Computed properties of Nb4CAs3 (P3m1)

This crystal was modelled from Nb4CN3 (P-6m2; itself made from NbN by substitution) by rearranging the C and N atoms into a pattern of space group P3m1, then replacing N by As.

Method
r2SCAN: meta-GGA DFT (our DFT code), gave the structure
LDA: plane-wave DFT (Quantum ESPRESSO), relaxed for itself
PET-MAD-S 1.6: machine-learned potential, relaxed for itself

Computing times, on virtual CPUs of a shared Intel Xeon (Granite Rapids) server
Method | k-points | One run
r2SCAN (our DFT code) | 12×12×2 | 4.2 min on 2 CPUs
r2SCAN (VASP) | 12×12×2 | not given
LDA (Quantum ESPRESSO) | 12×12×2 | not given
MS2 (VASP) | 12×12×2 | not given
PET-MAD-S 1.6 | n/a | under 1 s on 1 CPU
One run is the wall time to compute the 16-atom cell from scratch, at fixed geometry with those k-points, plus any analysis of its bands, orbitals and charges, which differs between methods.

An atom moved by 0.9 Å as the cell relaxed, so its bonds may not be those that it was built with. The density of states is a broadened average over interpolated bands, and can be 20% or more from the value at the Fermi level itself. The formation energy's elemental references include diamond-cubic C.

Structure
The crystal is trigonal (P3m1). Its primitive cell in fractional coordinates:
a, b, c = 3.348, 3.348, 26.5 Å; α, β, γ = 90°, 90°, 120°
C 0.6667 0.3333 0.9871
C 0 0 0.8866
As 0.6667 0.3333 0.5052
As 0 0 0.3714
As 0 0 0.1043
As 0 0 0.6391
As 0.3333 0.6667 0.2377
As 0.3333 0.6667 0.7726
Nb 0.6667 0.3333 0.3033
Nb 0.6667 0.3333 0.8422
Nb 0.3333 0.6667 0.4392
Nb 0.3333 0.6667 0.9292
Nb 0.3333 0.6667 0.0323
Nb 0.3333 0.6667 0.5712
Nb 0.6667 0.3333 0.1713
Nb 0.6667 0.3333 0.7074

Properties
Method | Formation energy (eV/atom) | Volume per atom (Å³) | Bulk modulus (GPa) | Density of states within 0.4 eV of E_F (states/eV per atom)
r2SCAN | −0.508 | 16.08 | n/a | 0.48
LDA | −0.476 | 15.38 | n/a | 0.50
PET-MAD-S 1.6 | −0.553 | 15.98 | 177 | n/a

It has no band gap in r2SCAN, and the states at the Fermi level are mainly Nb d.

Stability
At 0 K, PET-MAD-S 1.6 finds no imaginary vibration in a supercell of 64 atoms.